Relaxed structures: SnSi4C3Ge2

In SnSi4C3Ge2, every Sn atom was replaced by Nb, Ta or Pb. Each began in the structure of SnSi4C3Ge2, and the atoms and the lattice relaxed within its symmetry.

SnSi4C3Ge2 (P3m1), unstable to distortion according to a learned potential, relaxed in rVV10:
{"group": "P3m1", "cell": {"a": 3.164, "c": 17.721}, "sites": [["C", "1a", 0, 0, 0.0242], ["C", "1b", "1/3", "2/3", 0.1652], ["C", "1c", "2/3", "1/3", 0.3084], ["Ge", "1a", 0, 0, 0.4809], ["Ge", "1b", "1/3", "2/3", 0.7127], ["Si", "1a", 0, 0, 0.3404], ["Si", "1b", "1/3", "2/3", 0.0546], ["Si", "1b", "1/3", "2/3", 0.5733], ["Si", "1c", "2/3", "1/3", 0.1978], ["Sn", "1a", 0, 0, 0.8927]]}

NbSi4C3Ge2 (P3m1), unstable to distortion according to a learned potential, relaxed in rVV10:
{"group": "P3m1", "cell": {"a": 3.062, "c": 18.076}, "sites": [["C", "1a", 0, 0, 0.0096], ["C", "1b", "1/3", "2/3", 0.1494], ["C", "1c", "2/3", "1/3", 0.2902], ["Ge", "1a", 0, 0, 0.4658], ["Ge", "1b", "1/3", "2/3", 0.7657], ["Nb", "1a", 0, 0, 0.8915], ["Si", "1a", 0, 0, 0.3257], ["Si", "1b", "1/3", "2/3", 0.0431], ["Si", "1b", "1/3", "2/3", 0.6245], ["Si", "1c", "2/3", "1/3", 0.1845]]}

TaSi4C3Ge2 (P3m1), unstable to distortion according to a learned potential, relaxed in rVV10:
{"group": "P3m1", "cell": {"a": 3.062, "c": 18.121}, "sites": [["C", "1a", 0, 0, 0.0094], ["C", "1b", "1/3", "2/3", 0.149], ["C", "1c", "2/3", "1/3", 0.2894], ["Ge", "1a", 0, 0, 0.4647], ["Ge", "1b", "1/3", "2/3", 0.7667], ["Si", "1a", 0, 0, 0.325], ["Si", "1b", "1/3", "2/3", 0.0432], ["Si", "1b", "1/3", "2/3", 0.6262], ["Si", "1c", "2/3", "1/3", 0.1842], ["Ta", "1a", 0, 0, 0.8921]]}

PbSi4C3Ge2 (P3m1), unstable to distortion according to a learned potential, relaxed in rVV10:
{"group": "P3m1", "cell": {"a": 3.201, "c": 17.817}, "sites": [["C", "1a", 0, 0, 0.0295], ["C", "1b", "1/3", "2/3", 0.1688], ["C", "1c", "2/3", "1/3", 0.3108], ["Ge", "1a", 0, 0, 0.4805], ["Ge", "1b", "1/3", "2/3", 0.7027], ["Pb", "1a", 0, 0, 0.8916], ["Si", "1a", 0, 0, 0.3424], ["Si", "1b", "1/3", "2/3", 0.0581], ["Si", "1b", "1/3", "2/3", 0.5651], ["Si", "1c", "2/3", "1/3", 0.2005]]}
